Relaxed structures: Sc2AsSb

Superlattices of Sc2AsSb and Sc2AsBi were built with (0001) interfaces. Each has n planes of Sb and then n of Bi, and n was varied. Indices refer to the conventional cell of the ordered crystal (R-3m). Each stands free: its atoms and lattice relaxed, so the two kinds of layer share one in-plane lattice. The two pure crystals are given unstrained, in the same structure.

Sc4As2BiSb (R-3m), 1 + 1 superlattice, relaxed in PBEsol (VASP):
{"group": "R-3m", "cell": {"a": 3.948, "c": 39.92}, "sites": [["As", "6c", 0, 0, 0.2488], ["Bi", "3a", 0, 0, 0], ["Sb", "3b", 0, 0, 0.5], ["Sc", "6c", 0, 0, 0.1224], ["Sc", "6c", 0, 0, 0.3811]]}

Sc4As2BiSb (R-3m), 2 + 2 superlattice, relaxed in r2SCAN (VASP):
{"group": "R-3m", "cell": {"a": 4.009, "c": 80.359}, "sites": [["As", "3a", 0, 0, 0], ["As", "3b", 0, 0, 0.5], ["As", "6c", 0, 0, 0.2509], ["Bi", "6c", 0, 0, 0.1245], ["Sb", "6c", 0, 0, 0.3745], ["Sc", "6c", 0, 0, 0.0633], ["Sc", "6c", 0, 0, 0.1855], ["Sc", "6c", 0, 0, 0.3145], ["Sc", "6c", 0, 0, 0.4343]]}

Sc4As2BiSb (R-3m), 2 + 2 superlattice, relaxed in PBEsol (VASP):
{"group": "R-3m", "cell": {"a": 3.949, "c": 79.812}, "sites": [["As", "3a", 0, 0, 0], ["As", "3b", 0, 0, 0.5], ["As", "6c", 0, 0, 0.2488], ["Bi", "6c", 0, 0, 0.3756], ["Sb", "6c", 0, 0, 0.1256], ["Sc", "6c", 0, 0, 0.066], ["Sc", "6c", 0, 0, 0.1854], ["Sc", "6c", 0, 0, 0.3147], ["Sc", "6c", 0, 0, 0.4368]]}

Sc2AsBi (R-3m), relaxed in PBEsol (VASP):
{"group": "R-3m", "cell": {"a": 3.962, "c": 20.154}, "sites": [["As", "3b", 0, 0, 0.5], ["Bi", "3a", 0, 0, 0], ["Sc", "6c", 0, 0, 0.2401]]}
